Monoclinic HfNbGaC from first principles

HfNbGaC was modelled from Ta2GaC (R3m) by making a 1 + 1 superlattice of Ta and Nb (11-20) planes (on the ordered crystal's own axes), then replacing Ta by Hf.

We optimised the atoms and lattice with plane-wave r2SCAN in VASP, keeping the symmetry. For comparison we relaxed it with the machine-learned potential PET-MAD-S 1.6.

Computing times, on virtual CPUs of a shared Intel Xeon server
Method | k-points | One run
r2SCAN (VASP) | 11×7×5 | not given
r2SCAN (GPAW) | 11×7×5 | 3 min on 8 CPUs
MVS (VASP) | 11×7×5 | not given
PET-MAD-S 1.6 | n/a | under 1 s on 1 CPU
PBEsol+DMFT (w2dynamics) | 12×6×6 | not given
One run is the wall time to compute the 8-atom cell from scratch, at fixed geometry with those k-points, plus any analysis of its bands, orbitals and charges, which differs between methods. DMFT's k-points and times are for primitive cells, which can have fewer atoms, and one run covers its bands and all the iterations of its loop.

The formation energy's elemental references include diamond-cubic C. The density of states is a broadened average over interpolated bands, and can be 20% or more from the value at the Fermi level itself.

{"space_group": "Pm (No. 6)", "abc_angstrom": [5.51, 3.181, 7.178], "angles": [90, 104.98, 90], "sites": [["C", "1a", 0.6061, 0, 0.8234], ["C", "1b", 0.1084, 0.5, 0.8223], ["Ga", "1a", 0.4129, 0, 0.3183], ["Ga", "1b", 0.9677, 0.5, 0.3181], ["Nb", "1a", 0.9947, 0, 0.9908], ["Hf", "1b", 0.5038, 0.5, 0.0096], ["Nb", "1a", 0.2175, 0, 0.6475], ["Hf", "1b", 0.7097, 0.5, 0.6323]]}

Formation energy (eV/atom): r2SCAN gives −0.750, PET-MAD-S 1.6 gives −0.752
Volume per atom (Å³): r2SCAN gives 15.19, PET-MAD-S 1.6 gives 15.21
Bulk modulus (GPa): PET-MAD-S 1.6 gives 147
Density of states at E_F (states/eV per atom): r2SCAN gives 0.38

It has no band gap in r2SCAN, and the states at the Fermi level are mainly Nb d and Hf d. Dynamical mean-field theory (PBEsol+DMFT in w2dynamics; U = 3 eV and J = 0.48 eV on Nb d) describes the paramagnet at 600 K. Such results depend on U and J. The paramagnet is a Fermi liquid. It has a mass enhancement of 1.0 and no large unscreened d moment.

At 0 K, PET-MAD-S 1.6 finds no imaginary vibration in a supercell of 64 atoms.